Relaxed structures: Ge3Si

In Ge3Si, every Ge atom was replaced by C, Sn or Pb. Each began in the structure of Ge3Si, and the atoms and the lattice relaxed within its symmetry.

Ge3Si (Pmma), relaxed in BLYP (VASP):
{"group": "Pmma", "cell": {"a": 4.113, "b": 4.108, "c": 11.585}, "sites": [["Ge", "2e", 0.25, 0, 0.0639], ["Ge", "2e", 0.25, 0, 0.5644], ["Ge", "2f", 0.25, 0.5, 0.1927], ["Si", "2f", 0.25, 0.5, 0.6859]]}

Ge3Si (Pmma), relaxed in SOGGA11 (VASP):
{"group": "Pmma", "cell": {"a": 3.975, "b": 3.976, "c": 11.104}, "sites": [["Ge", "2e", 0.25, 0, 0.0639], ["Ge", "2e", 0.25, 0, 0.5644], ["Ge", "2f", 0.25, 0.5, 0.1929], ["Si", "2f", 0.25, 0.5, 0.6857]]}

C3Si (Pmma), relaxed in r2SCAN+SOC (our DFT code):
{"group": "Pmma", "cell": {"a": 2.804, "b": 2.816, "c": 8.127}, "sites": [["C", "2e", 0.25, 0, 0.0541], ["C", "2e", 0.25, 0, 0.553], ["C", "2f", 0.25, 0.5, 0.1603], ["Si", "2f", 0.25, 0.5, 0.6958]]}

C3Si (Pmma), relaxed in LDA (CP2K):
{"group": "Pmma", "cell": {"a": 2.771, "b": 2.782, "c": 8.067}, "sites": [["C", "2e", 0.25, 0, 0.054], ["C", "2e", 0.25, 0, 0.5519], ["C", "2f", 0.25, 0.5, 0.1591], ["Si", "2f", 0.25, 0.5, 0.696]]}

Sn3Si (Pmma), relaxed in r2SCAN+SOC (our DFT code):
{"group": "Pmma", "cell": {"a": 4.436, "b": 4.435, "c": 12.633}, "sites": [["Si", "2f", 0.25, 0.5, 0.6826], ["Sn", "2e", 0.25, 0, 0.0672], ["Sn", "2e", 0.25, 0, 0.5681], ["Sn", "2f", 0.25, 0.5, 0.2028]]}

Sn3Si (Pmma), relaxed in HSE06 (our DFT code):
{"group": "Pmma", "cell": {"a": 4.429, "b": 4.43, "c": 12.611}, "sites": [["Si", "2f", 0.25, 0.5, 0.6826], ["Sn", "2e", 0.25, 0, 0.0672], ["Sn", "2e", 0.25, 0, 0.5681], ["Sn", "2f", 0.25, 0.5, 0.2026]]}

Sn3Si (Pmma), relaxed in LDA (CP2K):
{"group": "Pmma", "cell": {"a": 4.351, "b": 4.351, "c": 12.357}, "sites": [["Si", "2f", 0.25, 0.5, 0.683], ["Sn", "2e", 0.25, 0, 0.0668], ["Sn", "2e", 0.25, 0, 0.5675], ["Sn", "2f", 0.25, 0.5, 0.2015]]}

Pb3Si (Pmma), unstable to distortion according to a learned potential, relaxed in BLYP (VASP):
{"group": "Pmma", "cell": {"a": 4.777, "b": 4.74, "c": 14.362}, "sites": [["Pb", "2e", 0.25, 0, 0.0668], ["Pb", "2e", 0.25, 0, 0.5706], ["Pb", "2f", 0.25, 0.5, 0.2087], ["Si", "2f", 0.25, 0.5, 0.6805]]}

Pb3Si (Pmma), unstable to distortion according to a learned potential, relaxed in r2SCAN+SOC (our DFT code):
{"group": "Pmma", "cell": {"a": 4.596, "b": 4.581, "c": 13.569}, "sites": [["Pb", "2e", 0.25, 0, 0.0689], ["Pb", "2e", 0.25, 0, 0.5701], ["Pb", "2f", 0.25, 0.5, 0.2099], ["Si", "2f", 0.25, 0.5, 0.6798]]}

Pb3Si (Pmma), unstable to distortion according to a learned potential, relaxed in HSE06 (our DFT code):
{"group": "Pmma", "cell": {"a": 4.612, "b": 4.55, "c": 13.511}, "sites": [["Pb", "2e", 0.25, 0, 0.0675], ["Pb", "2e", 0.25, 0, 0.5689], ["Pb", "2f", 0.25, 0.5, 0.2096], ["Si", "2f", 0.25, 0.5, 0.6803]]}

Pb3Si (Pmma), unstable to distortion according to a learned potential, relaxed in LDA (CP2K):
{"group": "Pmma", "cell": {"a": 4.487, "b": 4.457, "c": 12.902}, "sites": [["Pb", "2e", 0.25, 0, 0.0672], ["Pb", "2e", 0.25, 0, 0.5683], ["Pb", "2f", 0.25, 0.5, 0.2058], ["Si", "2f", 0.25, 0.5, 0.6815]]}
